Relaxed structures: InAl2NAs2

In InAl2NAs2, every As atom was replaced by P or Sb. Each began in the structure of InAl2NAs2, and the atoms and the lattice relaxed within its symmetry.

InAl2NP2 (P3m1), unstable to distortion according to a learned potential, relaxed in r2SCAN (VASP):
{"group": "P3m1", "cell": {"a": 3.706, "c": 18.639}, "sites": [["Al", "1a", 0, 0, 0.0143], ["Al", "1a", 0, 0, 0.5121], ["Al", "1b", "1/3", "2/3", 0.1421], ["Al", "1c", "2/3", "1/3", 0.842], ["In", "1b", "1/3", "2/3", 0.6542], ["In", "1c", "2/3", "1/3", 0.325], ["N", "1b", "1/3", "2/3", 0.0411], ["N", "1b", "1/3", "2/3", 0.5367], ["P", "1a", 0, 0, 0.3871], ["P", "1a", 0, 0, 0.8886], ["P", "1c", "2/3", "1/3", 0.1901], ["P", "1c", "2/3", "1/3", 0.7168]]}

InAl2NP2 (P3m1), unstable to distortion according to a learned potential, relaxed in PBEsol (VASP):
{"group": "P3m1", "cell": {"a": 3.691, "c": 18.677}, "sites": [["Al", "1a", 0, 0, 0.0151], ["Al", "1a", 0, 0, 0.5131], ["Al", "1b", "1/3", "2/3", 0.1417], ["Al", "1c", "2/3", "1/3", 0.8419], ["In", "1b", "1/3", "2/3", 0.6531], ["In", "1c", "2/3", "1/3", 0.3244], ["N", "1b", "1/3", "2/3", 0.0406], ["N", "1b", "1/3", "2/3", 0.5363], ["P", "1a", 0, 0, 0.3874], ["P", "1a", 0, 0, 0.8891], ["P", "1c", "2/3", "1/3", 0.1906], ["P", "1c", "2/3", "1/3", 0.7165]]}

InAl2NSb2 (P3m1), held on the lattice of InAl2NAs2, relaxed in r2SCAN (VASP):
{"group": "P3m1", "cell": {"a": 3.799, "c": 19.231}, "sites": [["Al", "1a", 0, 0, 0.0271], ["Al", "1a", 0, 0, 0.5258], ["Al", "1b", "1/3", "2/3", 0.1296], ["Al", "1c", "2/3", "1/3", 0.8421], ["In", "1b", "1/3", "2/3", 0.6393], ["In", "1c", "2/3", "1/3", 0.3222], ["N", "1b", "1/3", "2/3", 0.0361], ["N", "1b", "1/3", "2/3", 0.5303], ["Sb", "1a", 0, 0, 0.3963], ["Sb", "1a", 0, 0, 0.898], ["Sb", "1c", "2/3", "1/3", 0.1887], ["Sb", "1c", "2/3", "1/3", 0.7146]]}

InAl2NSb2 (P3m1), held on the lattice of InAl2NAs2, relaxed in PBEsol (VASP):
{"group": "P3m1", "cell": {"a": 3.78, "c": 19.309}, "sites": [["Al", "1a", 0, 0, 0.0296], ["Al", "1a", 0, 0, 0.5279], ["Al", "1b", "1/3", "2/3", 0.1282], ["Al", "1c", "2/3", "1/3", 0.8416], ["In", "1b", "1/3", "2/3", 0.6363], ["In", "1c", "2/3", "1/3", 0.3221], ["N", "1b", "1/3", "2/3", 0.0346], ["N", "1b", "1/3", "2/3", 0.5274], ["Sb", "1a", 0, 0, 0.3982], ["Sb", "1a", 0, 0, 0.9003], ["Sb", "1c", "2/3", "1/3", 0.1893], ["Sb", "1c", "2/3", "1/3", 0.7146]]}
